Computed properties of Be3CuO4 (Amm2)

Be3CuO4 was modelled from Be3ZnO4 (Amm2; itself made from BeO by substitution) by replacing Zn by Cu.

We optimised the atoms and lattice with plane-wave PBE in our DFT code, keeping the symmetry. We then ran local-orbital PBE+U (GPAW; U = 5.0 eV on Cu 3d) on the result. For comparison we relaxed it with the machine-learned potential SevenNet-0.

Computing times, on virtual CPUs of a shared Intel Xeon (Granite Rapids) server
Method | k-points | One run
PBE (our DFT code) | 13×7×7 | 92 s on 1 CPU
PBE+U (GPAW) | 13×7×7 | not given
r2SCAN (VASP) | 13×7×7 | not given
SevenNet-0 | n/a | under 1 s on 1 CPU
One run is the wall time to compute the 8-atom cell from scratch, at fixed geometry with those k-points, plus any analysis of its bands, orbitals and charges, which differs between methods.

The density of states is a broadened average over interpolated bands, and can be 20% or more from the value at the Fermi level itself. Bulk Be3CuO4 was computed with parallel spins. At its relaxed geometry under PBE, the lower of two antiparallel starts ends within 15 meV per magnetic atom, so the true order is left open.

data_Be3CuO4
_symmetry_space_group_name_H-M 'Amm2'
_symmetry_Int_Tables_number 38
_cell_length_a 2.753
_cell_length_b 6.713
_cell_length_c 7.325
_cell_angle_alpha 90
_cell_angle_beta 90
_cell_angle_gamma 90
loop_
_atom_site_label
_atom_site_fract_x
_atom_site_fract_y
_atom_site_fract_z
Be1 0 0.3255 0.0044
Be2 0.5 0 0.8186
O1 0 0 0.3527
O2 0.5 0.3041 0.4758
O3 0 0 0.6892
Cu1 0.5 0 0.179

Band gap (eV): PBE gives 0.00, PBE+U gives 0.45
Formation energy (eV/atom): PBE gives −2.028, SevenNet-0 gives −2.096
Spin moment per atom (μB): PBE gives 0.12, PBE+U gives 0.12
Volume per atom (Å³): PBE gives 8.46, SevenNet-0 gives 8.42
Density of states at E_F (states/eV per atom): PBE gives 0.31
Highest phonon at Γ (cm⁻¹): PBE gives 828, SevenNet-0 gives 770

It has no band gap in PBE, and the states at the Fermi level are mainly Cu d and O p.

At 0 K, PBE finds it unstable against strain.